Computed properties of CuAlAsI (I212121)

The starting structure is that of CuGaSe2 (I-42d), with Se replaced by equal parts of As and I and Ga replaced by Al in one ordered arrangement.

Structure relaxed by PBE in the program VASP. Relaxed separately: the machine-learned potential PET-OMAD-S+D3(BJ).

Computing times, on virtual CPUs of a shared server
Method | k-points | One run
PBE (VASP) | 6×6×6 | 3.1 min on 2 CPUs
PET-OMAD-S+D3(BJ) | n/a | under 1 s on 1 CPU
One run is the wall time to compute the 8-atom cell from scratch, at fixed geometry with those k-points, plus any analysis of its bands, orbitals and charges, which differs between methods.

The formation energy's elemental references include the I2 molecule.

The crystal is orthorhombic (I212121). Its primitive cell in extended XYZ format, in Å:
8
Lattice="-2.9588 2.9895 5.9807 2.9588 -2.9895 5.9807 2.9588 2.9895 -5.9807" pbc="T T T"
Al 0 1.495 1.902
Al 2.959 1.495 -1.902
Cu 0 1.495 7.803
Cu 2.959 1.495 4.158
As 1.551 2.99 2.99
As 4.367 0 2.99
I 1.479 0.036 0
I 1.479 -0.036 5.981

Al has 2 As at 2.41 and 2 I at 2.82 Å; Cu has 2 As at 2.36 and 2 I at 2.80 Å.

At 0 K, PBE finds no imaginary vibration at the zone centre.

Property | Method and value
Formation energy (eV/atom) | PBE gives −0.205, PET-OMAD-S+D3(BJ) gives −0.171
Bulk modulus (GPa) | PBE gives 37, PET-OMAD-S+D3(BJ) gives 56
Shear modulus (GPa) | PBE gives 21, PET-OMAD-S+D3(BJ) gives 21